Relaxed structures: K2Tl3InBr6

Biaxial strain was applied to K2Tl3InBr6 in the (001) plane. Positive strain is tensile. Indices refer to the conventional cell of the ordered crystal (C2). The atoms and the rest of the lattice relaxed, so that the only stress is the imposed one.

K2Tl3InBr6 (C2), +0.5% biaxial strain in the (001) plane, relaxed in r2SCAN:
{"group": "C2", "cell": {"a": 8.173, "b": 14.238, "c": 8.085, "beta": 109.73}, "sites": [["Br", "4c", 0.2486, 0.9992, 0.7485], ["Br", "4c", 0.2487, 0.8375, 0.2508], ["Br", "4c", 0.2499, 0.6628, 0.7501], ["In", "2b", 0, 0.834, 0.5], ["K", "2a", 0, 0, 0], ["K", "2b", 0, 0.5002, 0.5], ["Tl", "2a", 0, 0.3322, 0], ["Tl", "2a", 0, 0.6669, 0], ["Tl", "2b", 0, 0.1678, 0.5]]}

K2Tl3InBr6 (C2), +0.5% biaxial strain in the (001) plane, relaxed in PBEsol:
{"group": "C2", "cell": {"a": 8.048, "b": 13.988, "c": 7.962, "beta": 109.58}, "sites": [["Br", "4c", 0.2484, 0.8353, 0.2509], ["Br", "4c", 0.2487, 0.9992, 0.7487], ["Br", "4c", 0.2491, 0.6653, 0.7492], ["In", "2b", 0, 0.8341, 0.5], ["K", "2a", 0, 0.0002, 0], ["K", "2b", 0, 0.5, 0.5], ["Tl", "2a", 0, 0.333, 0], ["Tl", "2a", 0, 0.666, 0], ["Tl", "2b", 0, 0.1671, 0.5]]}

K2Tl3InBr6 (C2), +1% biaxial strain in the (001) plane, relaxed in r2SCAN:
{"group": "C2", "cell": {"a": 8.214, "b": 14.309, "c": 8.037, "beta": 109.95}, "sites": [["Br", "4c", 0.2486, 0.9992, 0.7485], ["Br", "4c", 0.2488, 0.8374, 0.2508], ["Br", "4c", 0.2499, 0.6628, 0.7501], ["In", "2b", 0, 0.8341, 0.5], ["K", "2a", 0, 0.9999, 0], ["K", "2b", 0, 0.5002, 0.5], ["Tl", "2a", 0, 0.3322, 0], ["Tl", "2a", 0, 0.6669, 0], ["Tl", "2b", 0, 0.1678, 0.5]]}

K2Tl3InBr6 (C2), +1% biaxial strain in the (001) plane, relaxed in PBEsol:
{"group": "C2", "cell": {"a": 8.088, "b": 14.057, "c": 7.915, "beta": 109.8}, "sites": [["Br", "4c", 0.2485, 0.8352, 0.251], ["Br", "4c", 0.2487, 0.9992, 0.7487], ["Br", "4c", 0.2491, 0.6654, 0.7492], ["In", "2b", 0, 0.8341, 0.5], ["K", "2a", 0, 0.0002, 0], ["K", "2b", 0, 0.5, 0.5], ["Tl", "2a", 0, 0.333, 0], ["Tl", "2a", 0, 0.6661, 0], ["Tl", "2b", 0, 0.1671, 0.5]]}

K2Tl3InBr6 (C2), +1.5% biaxial strain in the (001) plane, relaxed in r2SCAN:
{"group": "C2", "cell": {"a": 8.254, "b": 14.379, "c": 7.987, "beta": 110.18}, "sites": [["Br", "4c", 0.2486, 0.9992, 0.7485], ["Br", "4c", 0.2488, 0.8374, 0.2509], ["Br", "4c", 0.2499, 0.6628, 0.7501], ["In", "2b", 0, 0.8341, 0.5], ["K", "2a", 0, 0.9999, 0], ["K", "2b", 0, 0.5002, 0.5], ["Tl", "2a", 0, 0.3321, 0], ["Tl", "2a", 0, 0.667, 0], ["Tl", "2b", 0, 0.1678, 0.5]]}

K2Tl3InBr6 (C2), +1.5% biaxial strain in the (001) plane, relaxed in PBEsol:
{"group": "C2", "cell": {"a": 8.128, "b": 14.127, "c": 7.867, "beta": 110.03}, "sites": [["Br", "4c", 0.2485, 0.8352, 0.251], ["Br", "4c", 0.2487, 0.9992, 0.7488], ["Br", "4c", 0.2491, 0.6654, 0.7492], ["In", "2b", 0, 0.834, 0.5], ["K", "2a", 0, 0.0002, 0], ["K", "2b", 0, 0.5, 0.5], ["Tl", "2a", 0, 0.333, 0], ["Tl", "2a", 0, 0.6662, 0], ["Tl", "2b", 0, 0.1671, 0.5]]}

K2Tl3InBr6 (C2), +1.5% biaxial strain in the (001) plane, other dimensions held, relaxed in r2SCAN:
{"group": "C2", "cell": {"a": 8.254, "b": 14.379, "c": 8.146, "beta": 109.77}, "sites": [["Br", "4c", 0.2487, 0.9992, 0.7486], ["Br", "4c", 0.2488, 0.837, 0.2508], ["Br", "4c", 0.25, 0.1632, 0.2498], ["In", "2b", 0, 0.8343, 0.5], ["K", "2a", 0, 0.9999, 0], ["K", "2b", 0, 0.5002, 0.5], ["Tl", "2a", 0, 0.3323, 0], ["Tl", "2a", 0, 0.6668, 0], ["Tl", "2b", 0, 0.1676, 0.5]]}

K2Tl3InBr6 (C2), +1.5% biaxial strain in the (001) plane, other dimensions held, relaxed in PBEsol:
{"group": "C2", "cell": {"a": 8.128, "b": 14.127, "c": 8.022, "beta": 109.63}, "sites": [["Br", "4c", 0.2486, 0.8347, 0.251], ["Br", "4c", 0.2488, 0.9992, 0.7488], ["Br", "4c", 0.2492, 0.6659, 0.7493], ["In", "2b", 0, 0.8342, 0.5], ["K", "2a", 0, 0.0001, 0], ["K", "2b", 0, 0.5, 0.5], ["Tl", "2a", 0, 0.3331, 0], ["Tl", "2a", 0, 0.6661, 0], ["Tl", "2b", 0, 0.1669, 0.5]]}
